Relaxed structures: Sc2ZrAlC

One point defect at a time was put into Sc2ZrAlC: Sc vacancy; Zr vacancy. The perfect cell has 30 atoms. Its lattice was held, and the atoms relaxed.

Sc2ZrAlC (P4/mmm), relaxed in r2SCAN+D3(BJ):
{"group": "P4/mmm", "cell": {"a": 4.451, "c": 4.532}, "sites": [["Al", "1c", 0.5, 0.5, 0], ["C", "1b", 0, 0, 0.5], ["Sc", "2e", 0, 0.5, 0.5], ["Zr", "1a", 0, 0, 0]]}

A neutral Sc vacancy in Sc2ZrAlC (P4/mmm), 30-atom cell, relaxed in r2SCAN (doubtful: the cell, or its vacuum, may be too small for this result):
{"group": "C2/m", "cell": {"a": 12.76, "b": 8.943, "c": 10.14, "beta": 109.34}, "sites": [["Al", "4i", 0.0827, 0.5, 0.3322], ["Al", "4i", 0.086, 0, 0.3431], ["Al", "4i", 0.2417, 0.5, 0.0011], ["C", "4g", 0, 0.255, 0], ["C", "8j", 0.1668, 0.2503, 0.669], ["Sc", "2b", 0, 0.5, 0], ["Sc", "4h", 0, 0.2421, 0.5], ["Sc", "4i", 0.1575, 0.5, 0.6657], ["Sc", "4i", 0.1775, 0, 0.6738], ["Sc", "8j", 0.1643, 0.232, 0.1639], ["Zr", "4f", 0.25, 0.25, 0.5], ["Zr", "8j", 0.0824, 0.2354, 0.8371]]}

A neutral Sc vacancy in Sc2ZrAlC (P4/mmm), 30-atom cell, relaxed in PBEsol (doubtful: the cell, or its vacuum, may be too small for this result):
{"group": "C2/m", "cell": {"a": 12.661, "b": 8.87, "c": 10.064, "beta": 109.38}, "sites": [["Al", "4i", 0.0824, 0.5, 0.3316], ["Al", "4i", 0.0857, 0, 0.3435], ["Al", "4i", 0.2411, 0.5, 0.0013], ["C", "4g", 0, 0.2552, 0], ["C", "8j", 0.1669, 0.2503, 0.6692], ["Sc", "2b", 0, 0.5, 0], ["Sc", "4h", 0, 0.2421, 0.5], ["Sc", "4i", 0.1575, 0.5, 0.6649], ["Sc", "4i", 0.1777, 0, 0.6738], ["Sc", "8j", 0.1642, 0.2314, 0.1641], ["Zr", "4f", 0.25, 0.25, 0.5], ["Zr", "8j", 0.0828, 0.236, 0.8368]]}

A neutral Sc vacancy in Sc2ZrAlC (P4/mmm), 30-atom cell, relaxed in r2SCAN+D3(BJ) (doubtful: the cell, or its vacuum, may be too small for this result):
{"group": "C2/m", "cell": {"a": 12.704, "b": 8.902, "c": 10.097, "beta": 109.36}, "sites": [["Al", "4i", 0.0826, 0.5, 0.3319], ["Al", "4i", 0.086, 0, 0.3432], ["Al", "4i", 0.2414, 0.5, 0.0009], ["C", "4g", 0, 0.2544, 0], ["C", "8j", 0.1668, 0.2503, 0.669], ["Sc", "2b", 0, 0.5, 0], ["Sc", "4h", 0, 0.2418, 0.5], ["Sc", "4i", 0.1571, 0.5, 0.6654], ["Sc", "4i", 0.1781, 0, 0.6741], ["Sc", "8j", 0.1643, 0.2312, 0.1639], ["Zr", "4f", 0.25, 0.25, 0.5], ["Zr", "8j", 0.0824, 0.2346, 0.8371]]}

A neutral Zr vacancy in Sc2ZrAlC (P4/mmm), 30-atom cell, relaxed in r2SCAN (doubtful: the cell, or its vacuum, may be too small for this result):
{"group": "C2/m", "cell": {"a": 12.76, "b": 8.943, "c": 10.14, "beta": 109.34}, "sites": [["Al", "4h", 0, 0.2499, 0.5], ["Al", "8j", 0.1762, 0.2608, 0.1739], ["C", "4i", 0.083, 0.5, 0.8345], ["C", "4i", 0.0857, 0, 0.8242], ["C", "4i", 0.2484, 0, 0.4958], ["Sc", "4f", 0.25, 0.25, 0.5], ["Sc", "4i", 0.0868, 0.5, 0.3307], ["Sc", "4i", 0.0884, 0, 0.3143], ["Sc", "4i", 0.2446, 0, 0.0031], ["Sc", "8j", 0.0796, 0.2462, 0.842], ["Zr", "2b", 0, 0.5, 0], ["Zr", "4i", 0.1568, 0, 0.6565], ["Zr", "4i", 0.1587, 0.5, 0.6627]]}

A neutral Zr vacancy in Sc2ZrAlC (P4/mmm), 30-atom cell, relaxed in PBEsol (doubtful: the cell, or its vacuum, may be too small for this result):
{"group": "C2/m", "cell": {"a": 12.661, "b": 8.87, "c": 10.064, "beta": 109.38}, "sites": [["Al", "4h", 0, 0.2496, 0.5], ["Al", "8j", 0.1767, 0.2614, 0.1741], ["C", "4i", 0.0833, 0.5, 0.8345], ["C", "4i", 0.0857, 0, 0.8249], ["C", "4i", 0.2479, 0, 0.4962], ["Sc", "4f", 0.25, 0.25, 0.5], ["Sc", "4i", 0.0867, 0.5, 0.3307], ["Sc", "4i", 0.0886, 0, 0.3142], ["Sc", "4i", 0.2448, 0, 0.0035], ["Sc", "8j", 0.0796, 0.2467, 0.8413], ["Zr", "2b", 0, 0.5, 0], ["Zr", "4i", 0.1564, 0, 0.6559], ["Zr", "4i", 0.1584, 0.5, 0.6619]]}

A neutral Zr vacancy in Sc2ZrAlC (P4/mmm), 30-atom cell, relaxed in r2SCAN+D3(BJ) (doubtful: the cell, or its vacuum, may be too small for this result):
{"group": "C2/m", "cell": {"a": 12.704, "b": 8.902, "c": 10.097, "beta": 109.36}, "sites": [["Al", "4h", 0, 0.2497, 0.5], ["Al", "8j", 0.1763, 0.2608, 0.1738], ["C", "4i", 0.083, 0.5, 0.8344], ["C", "4i", 0.0854, 0, 0.825], ["C", "4i", 0.2482, 0, 0.496], ["Sc", "4f", 0.25, 0.25, 0.5], ["Sc", "4i", 0.0869, 0.5, 0.3306], ["Sc", "4i", 0.0886, 0, 0.3138], ["Sc", "4i", 0.2444, 0, 0.0035], ["Sc", "8j", 0.0793, 0.2461, 0.8423], ["Zr", "2b", 0, 0.5, 0], ["Zr", "4i", 0.1565, 0, 0.6566], ["Zr", "4i", 0.1584, 0.5, 0.6623]]}
